Relaxed structures: BaLa2Co

In BaLa2Co, one Co atom in 7 was replaced by Ru or Au. All runs used one cell of 28 atoms, in which the atoms and the lattice relaxed.

Ru substituting for Co in BaLa2Co (R3m), 1 in 7, relaxed in r2SCAN:
{"group": "R3", "cell": {"a": 11.014, "c": 30.014}, "sites": [["Ba", "3a", 0, 0, 0.9982], ["Ba", "9b", 0.0475, 0.2376, 0.6663], ["Ba", "9b", 0.1426, 0.7135, 0.9996], ["Co", "9b", 0.0455, 0.2353, 0.5028], ["Co", "9b", 0.1433, 0.7117, 0.8357], ["La", "3a", 0, 0, 0.2157], ["La", "3a", 0, 0, 0.4551], ["La", "9b", 0.0462, 0.2374, 0.1216], ["La", "9b", 0.0478, 0.2411, 0.8834], ["La", "9b", 0.1402, 0.7148, 0.4543], ["La", "9b", 0.1416, 0.7124, 0.2159], ["Ru", "3a", 0, 0, 0.8365]]}

Ru substituting for Co in BaLa2Co (R3m), 1 in 7, relaxed in PBEsol:
{"group": "R3", "cell": {"a": 10.771, "c": 29.132}, "sites": [["Ba", "3a", 0, 0, 0.9986], ["Ba", "9b", 0.0474, 0.2374, 0.6666], ["Ba", "9b", 0.1432, 0.7142, 0.9998], ["Co", "9b", 0.0451, 0.235, 0.5029], ["Co", "9b", 0.1432, 0.7115, 0.8359], ["La", "3a", 0, 0, 0.2172], ["La", "3a", 0, 0, 0.4534], ["La", "9b", 0.0463, 0.2376, 0.12], ["La", "9b", 0.048, 0.2416, 0.8846], ["La", "9b", 0.1391, 0.7153, 0.4525], ["La", "9b", 0.1417, 0.7127, 0.2174], ["Ru", "3a", 0, 0, 0.8358]]}

Ru substituting for Co in BaLa2Co (R3m), 1 in 7, relaxed in HSE06:
{"group": "R3", "cell": {"a": 11.026, "c": 30.358}, "sites": [["Ba", "3a", 0, 0, 0.0012], ["Ba", "9b", 0.0472, 0.8093, 0.6666], ["Ba", "9b", 0.1432, 0.4289, 0.0001], ["Co", "9b", 0.0451, 0.8101, 0.8311], ["Co", "9b", 0.1436, 0.4316, 0.1642], ["La", "3a", 0, 0, 0.5444], ["La", "3a", 0, 0, 0.7847], ["La", "9b", 0.0462, 0.8086, 0.4513], ["La", "9b", 0.048, 0.807, 0.212], ["La", "9b", 0.1407, 0.4263, 0.7839], ["La", "9b", 0.1424, 0.4293, 0.5446], ["Ru", "3a", 0, 0, 0.1642]]}

Ru substituting for Co in BaLa2Co (R3m), 1 in 7, relaxed in HISS:
{"group": "R3", "cell": {"a": 11.037, "c": 30.535}, "sites": [["Ba", "3a", 0, 0, 0.0014], ["Ba", "9b", 0.0472, 0.8093, 0.6666], ["Ba", "9b", 0.1432, 0.4289, 0.0001], ["Co", "9b", 0.0449, 0.8103, 0.8311], ["Co", "9b", 0.1438, 0.432, 0.1642], ["La", "3a", 0, 0, 0.5443], ["La", "3a", 0, 0, 0.7847], ["La", "9b", 0.0461, 0.8087, 0.4513], ["La", "9b", 0.0479, 0.8068, 0.2119], ["La", "9b", 0.1406, 0.4263, 0.7839], ["La", "9b", 0.1425, 0.4294, 0.5445], ["Ru", "3a", 0, 0, 0.1642]]}

Au substituting for Co in BaLa2Co (R3m), 1 in 7, relaxed in r2SCAN:
{"group": "R3", "cell": {"a": 11.139, "c": 29.832}, "sites": [["Au", "3a", 0, 0, 0.1482], ["Ba", "3a", 0, 0, 0.0227], ["Ba", "9b", 0.0403, 0.8065, 0.6701], ["Ba", "9b", 0.1415, 0.4282, 0.9931], ["Co", "9b", 0.0483, 0.8123, 0.8316], ["Co", "9b", 0.1412, 0.4344, 0.1653], ["La", "3a", 0, 0, 0.5485], ["La", "3a", 0, 0, 0.7851], ["La", "9b", 0.0328, 0.806, 0.4491], ["La", "9b", 0.0511, 0.8005, 0.208], ["La", "9b", 0.1047, 0.3827, 0.7845], ["La", "9b", 0.1585, 0.4326, 0.5488]]}

Au substituting for Co in BaLa2Co (R3m), 1 in 7, relaxed in PBEsol:
{"group": "R3", "cell": {"a": 10.867, "c": 29.021}, "sites": [["Au", "3a", 0, 0, 0.8473], ["Ba", "3a", 0, 0, 0.9842], ["Ba", "9b", 0.0462, 0.2363, 0.6705], ["Ba", "9b", 0.1426, 0.7107, 0.9988], ["Co", "9b", 0.0407, 0.2338, 0.5017], ["Co", "9b", 0.1436, 0.7124, 0.8352], ["La", "3a", 0, 0, 0.2167], ["La", "3a", 0, 0, 0.4514], ["La", "9b", 0.0503, 0.2338, 0.1171], ["La", "9b", 0.0556, 0.2769, 0.885], ["La", "9b", 0.1339, 0.7191, 0.455], ["La", "9b", 0.1389, 0.7031, 0.2182]]}

Au substituting for Co in BaLa2Co (R3m), 1 in 7, relaxed in HSE06:
{"group": "R3", "cell": {"a": 11.162, "c": 30.212}, "sites": [["Au", "3a", 0, 0, 0.1504], ["Ba", "3a", 0, 0, 0.0196], ["Ba", "9b", 0.0429, 0.8086, 0.6681], ["Ba", "9b", 0.1423, 0.4288, 0.9948], ["Co", "9b", 0.0474, 0.812, 0.8323], ["Co", "9b", 0.1404, 0.4339, 0.1651], ["La", "3a", 0, 0, 0.5468], ["La", "3a", 0, 0, 0.7858], ["La", "9b", 0.0382, 0.8078, 0.45], ["La", "9b", 0.0521, 0.8004, 0.2084], ["La", "9b", 0.1085, 0.3867, 0.7846], ["La", "9b", 0.1551, 0.4324, 0.548]]}

Au substituting for Co in BaLa2Co (R3m), 1 in 7, relaxed in HISS:
{"group": "R3", "cell": {"a": 11.179, "c": 30.419}, "sites": [["Au", "3a", 0, 0, 0.8516], ["Ba", "3a", 0, 0, 0.9773], ["Ba", "9b", 0.0468, 0.2385, 0.6732], ["Ba", "9b", 0.1413, 0.7088, 0.998], ["Co", "9b", 0.0387, 0.2319, 0.5017], ["Co", "9b", 0.1455, 0.7138, 0.8341], ["La", "3a", 0, 0, 0.2137], ["La", "3a", 0, 0, 0.4528], ["La", "9b", 0.0506, 0.4382, 0.5481], ["La", "9b", 0.0588, 0.2341, 0.1184], ["La", "9b", 0.1331, 0.7177, 0.4592], ["La", "9b", 0.1416, 0.7039, 0.2169]]}
